Relaxed structures: Ti3IrO

Films of Ti3IrO with (110) faces were cut to different thicknesses. Each has the bulk's composition, and bare surfaces. Indices refer to the conventional cell of the ordered crystal (Cmcm). The in-plane lattice was held at the bulk's, and all atoms relaxed.

Ti3IrO (Cmcm), relaxed in PBEsol:
{"group": "Cmcm", "cell": {"a": 2.967, "b": 10.744, "c": 8.237}, "sites": [["Ir", "4c", 0, 0.2541, 0.25], ["O", "4a", 0, 0, 0], ["Ti", "4c", 0, 0.0426, 0.75], ["Ti", "8f", 0, 0.3695, 0.5491]]}

The (110) surface of Ti3IrO (Cmcm), 5.7 Å film, relaxed in r2SCAN:
20
Lattice="8.276 0 0 0 5.6255 0 0 0 17.9737" pbc="T T F"
Ti 0 1.016 6.611
Ti 4.138 1.016 6.611
O 0 4.812 7.387
O 4.138 4.812 7.387
Ti 2.069 4.659 7.633
Ti 6.207 4.659 7.633
Ir 2.069 1.845 7.685
Ir 6.207 1.845 7.685
Ti 0 3.05 8.627
Ti 4.138 3.05 8.627
Ti 0 0.184 9.347
Ti 4.138 0.184 9.347
Ir 2.069 1.388 10.289
Ir 6.207 1.388 10.289
Ti 2.069 4.2 10.341
Ti 6.207 4.2 10.341
O 0 4.047 10.587
O 4.138 4.047 10.587
Ti 0 2.218 11.362
Ti 4.138 2.218 11.362

The (110) surface of Ti3IrO (Cmcm), 5.7 Å film, relaxed in PBEsol:
20
Lattice="8.2368 0 0 0 5.5731 0 0 0 17.9737" pbc="T T F"
Ti 0 0.99 6.627
Ti 4.118 0.99 6.627
O 0 4.743 7.396
O 4.118 4.743 7.396
Ti 2.059 4.599 7.623
Ti 6.178 4.6 7.623
Ir 2.059 1.822 7.698
Ir 6.178 1.822 7.698
Ti 0 3.026 8.64
Ti 4.118 3.026 8.64
Ti 0 0.177 9.334
Ti 4.118 0.177 9.334
Ir 2.059 1.382 10.276
Ir 6.178 1.382 10.276
Ti 2.059 4.177 10.35
Ti 6.178 4.177 10.351
O 0 4.034 10.577
O 4.118 4.034 10.577
Ti 0 2.213 11.347
Ti 4.118 2.213 11.347

The (110) surface of Ti3IrO (Cmcm), 8.6 Å film, relaxed in r2SCAN:
30
Lattice="8.276 0 0 0 5.6255 0 0 0 20.8338" pbc="T T F"
Ti 0.103 0.929 6.599
Ti 4.035 0.929 6.599
O 0.038 4.68 7.3
O 4.1 4.68 7.3
Ti 2.069 4.297 7.427
Ti 6.207 4.618 7.497
Ir 6.207 1.661 7.599
Ir 2.069 1.779 7.864
Ti 4.305 2.968 8.676
Ti 8.11 2.968 8.676
Ti 0.165 0.125 9.219
Ti 3.973 0.125 9.219
Ir 6.207 1.22 10.234
Ti 2.069 3.784 10.319
O 0 4.031 10.417
O 4.138 4.031 10.417
Ti 6.207 4.278 10.514
Ir 2.069 1.216 10.6
Ti 4.303 2.312 11.615
Ti 8.111 2.312 11.615
Ti 0.167 5.094 12.158
Ti 3.972 5.094 12.158
Ir 6.207 0.657 12.97
Ir 2.069 0.776 13.235
Ti 2.069 3.444 13.336
Ti 6.207 3.765 13.407
O 4.176 3.381 13.534
O 8.238 3.381 13.534
Ti 4.241 1.507 14.234
Ti 8.173 1.507 14.234

The (110) surface of Ti3IrO (Cmcm), 8.6 Å film, relaxed in PBEsol:
30
Lattice="8.2368 0 0 0 5.5731 0 0 0 20.8338" pbc="T T F"
Ti 0.063 0.904 6.63
Ti 4.055 0.904 6.63
O 0.022 4.603 7.326
O 4.096 4.603 7.326
Ti 2.059 4.318 7.464
Ti 6.178 4.505 7.487
Ir 6.178 1.659 7.691
Ir 2.059 1.73 7.847
Ti 4.217 2.951 8.683
Ti 8.138 2.951 8.683
Ti 0.077 0.117 9.221
Ti 4.041 0.117 9.221
Ir 6.178 1.224 10.32
Ti 2.059 3.836 10.339
O 0 3.993 10.417
O 4.118 3.993 10.417
Ir 2.059 1.19 10.514
Ti 6.178 4.15 10.495
Ti 4.196 2.297 11.613
Ti 8.16 2.297 11.613
Ti 0.099 5.036 12.151
Ti 4.02 5.036 12.151
Ir 6.178 0.684 12.987
Ir 2.059 0.755 13.143
Ti 2.059 3.482 13.347
Ti 6.178 3.668 13.37
O 4.14 3.384 13.508
O 8.215 3.384 13.508
Ti 4.182 1.51 14.204
Ti 8.173 1.51 14.204

The (110) surface of Ti3IrO (Cmcm), 11.4 Å film, relaxed in r2SCAN:
40
Lattice="8.276 0 0 0 5.6255 0 0 0 23.6938" pbc="T T F"
Ti 0.301 1.006 6.592
Ti 3.837 1.006 6.592
Ir 6.207 1.862 7.148
O 0.042 4.858 7.424
O 4.096 4.858 7.424
Ti 2.069 4.371 7.465
Ti 6.207 5.038 7.644
Ir 2.069 1.883 8.098
Ti 4.534 3.065 8.576
Ti 7.88 3.065 8.576
Ti 0.383 0.172 9.343
Ti 3.755 0.172 9.343
Ir 6.207 1.302 9.795
Ti 2.069 3.599 10.24
O 0.002 4.024 10.413
O 4.136 4.024 10.413
Ti 6.207 4.458 10.516
Ir 2.069 1.061 11.096
Ti 4.554 2.258 11.478
Ti 7.86 2.258 11.478
Ti 0.416 5.006 12.215
Ti 3.722 5.006 12.215
Ir 6.207 0.578 12.598
Ti 2.069 2.806 13.178
O 4.14 3.24 13.281
O 8.274 3.24 13.281
Ti 6.207 3.665 13.453
Ir 2.069 0.337 13.898
Ti 4.521 1.467 14.351
Ti 7.893 1.467 14.351
Ti 0.396 4.199 15.118
Ti 3.742 4.199 15.118
Ir 6.207 5.382 15.596
Ti 2.069 2.227 16.05
Ti 6.207 2.893 16.229
O 4.18 2.407 16.27
O 8.234 2.407 16.27
Ir 2.069 5.402 16.546
Ti 4.439 0.633 17.102
Ti 7.975 0.633 17.102

The (110) surface of Ti3IrO (Cmcm), 11.4 Å film, relaxed in PBEsol:
40
Lattice="8.2368 0 0 0 5.5731 0 0 0 23.6938" pbc="T T F"
Ti 0.288 0.988 6.642
Ti 3.831 0.988 6.642
Ir 6.178 1.849 7.217
O 0.036 4.784 7.44
O 4.083 4.784 7.44
Ti 2.059 4.337 7.512
Ti 6.178 4.953 7.656
Ir 2.059 1.843 8.145
Ti 4.483 3.041 8.609
Ti 7.872 3.041 8.609
Ti 0.346 0.164 9.35
Ti 3.773 0.164 9.35
Ir 6.178 1.284 9.842
Ti 2.059 3.595 10.252
O 0.001 3.985 10.421
O 4.118 3.985 10.421
Ti 6.178 4.397 10.532
Ir 2.059 1.051 11.088
Ti 4.502 2.243 11.49
Ti 7.853 2.243 11.49
Ti 0.384 4.953 12.204
Ti 3.735 4.953 12.204
Ir 6.178 0.573 12.606
Ti 2.059 2.8 13.161
O 4.119 3.212 13.273
O 8.236 3.212 13.273
Ti 6.178 3.602 13.442
Ir 2.059 0.34 13.851
Ti 4.464 1.46 14.344
Ti 7.891 1.46 14.344
Ti 0.364 4.155 15.085
Ti 3.754 4.155 15.085
Ir 6.178 5.354 15.549
Ti 2.059 2.243 16.038
Ti 6.178 2.86 16.182
O 4.154 2.413 16.254
O 8.201 2.413 16.254
Ir 2.059 5.348 16.477
Ti 4.406 0.636 17.051
Ti 7.949 0.636 17.051
